Relaxed structures: WMoSe3Te

In a sheet of WMoSe3Te, every Mo atom was replaced by Ti, V or Re. Each began in the structure of WMoSe3Te, and the atoms and the in-plane lattice relaxed within its symmetry.

A sheet of WMoSe3Te, relaxed in PBE (VASP):
6
Lattice="3.3834 0 0 0 5.8417 0 0 0 16.5551" pbc="T T F"
Te 0 3.887 6.497
Se 1.692 0.974 6.725
Mo 0 1.917 8.38
W 1.692 4.899 8.389
Se 0 3.889 10.012
Se 1.692 0.981 10.055

A sheet of WTiSe3Te, relaxed in PBE (VASP):
6
Lattice="3.4419 0 0 0 6.0448 0 0 0 16.54" pbc="T T F"
Te 0 4.055 6.532
Se 1.721 1.019 6.714
Ti 0 1.897 8.397
W 1.721 5.119 8.384
Se 0 4.031 9.935
Se 1.721 1.002 10.06

A sheet of WVSe3Te, spin-polarized, relaxed in PBE (VASP):
6
Lattice="3.3826 0 0 0 5.8943 0 0 0 16.5227" pbc="T T F"
Te 0 3.905 6.526
Se 1.691 1.015 6.737
V 0 1.885 8.369
W 1.691 4.978 8.38
Se 0 3.891 9.948
Se 1.691 1.021 10.011

A sheet of WReSe3Te, unstable to distortion according to a learned potential, relaxed in PBE (VASP):
6
Lattice="3.3129 0 0 0 5.8242 0 0 0 16.5573" pbc="T T F"
Te 0 3.886 6.349
Se 1.656 0.947 6.84
Re 0 2.136 8.382
W 1.656 4.673 8.394
Se 1.656 0.961 9.948
Se 0 3.895 10.166

A sheet of WVSe3Te, held on the lattice of WMoSe3Te, spin-polarized, relaxed in PBE (VASP):
6
Lattice="3.3835 0 0 0 5.842 0 0 0 16.5551" pbc="T T F"
Te 0 3.871 6.53
Se 1.692 1.008 6.751
V 0 1.873 8.385
W 1.692 4.924 8.394
Se 1.692 1.013 10.027
Se 0 3.858 9.972
